Relaxed structures: TiCo2

In TiCo2, every Ti atom was replaced by Nb or Mo. Each began in the structure of TiCo2, and the atoms and the lattice relaxed within its symmetry.

NbCo2 (Fd-3m), spin-polarized, relaxed in PBEsol (VASP) (doubtful):
{"group": "Fd-3m", "origin": 2, "cell": {"a": 6.636}, "sites": [["Co", "16c", 0, 0, 0], ["Nb", "8b", 0.125, 0.125, 0.625]]}

MoCo2 (Fd-3m), held on the lattice of TiCo2, spin-polarized, relaxed in PBE (GPAW):
{"group": "Fd-3m", "origin": 2, "cell": {"a": 6.663}, "sites": [["Co", "16d", 0, 0, 0.5], ["Mo", "8a", 0.125, 0.125, 0.125]]}

MoCo2 (Fd-3m), held on the lattice of TiCo2, spin-polarized, relaxed in PBEsol (VASP) (doubtful):
{"group": "Fd-3m", "origin": 2, "cell": {"a": 6.544}, "sites": [["Co", "16c", 0, 0, 0], ["Mo", "8b", 0.125, 0.125, 0.625]]}
